Relaxed structures: HgTe

In HgTe, a fraction x of the Te atoms was replaced by S. Every composition used one cell of 8 atoms with 4 of these sites, and the atoms and the lattice relaxed.

Hg2TeS (P-4m2), relaxed in LDA (GPAW):
{"group": "P-4m2", "cell": {"a": 4.337, "c": 6.118}, "sites": [["Hg", "2g", 0, 0.5, 0.223], ["S", "1a", 0, 0, 0], ["Te", "1c", 0.5, 0.5, 0.5]]}

Hg4TeS3 (P-43m), relaxed in LDA (GPAW):
{"group": "P-43m", "cell": {"a": 5.977}, "sites": [["Hg", "4e", 0.2368, 0.2368, 0.2368], ["S", "3d", 0, 0, 0.5], ["Te", "1b", 0.5, 0.5, 0.5]]}
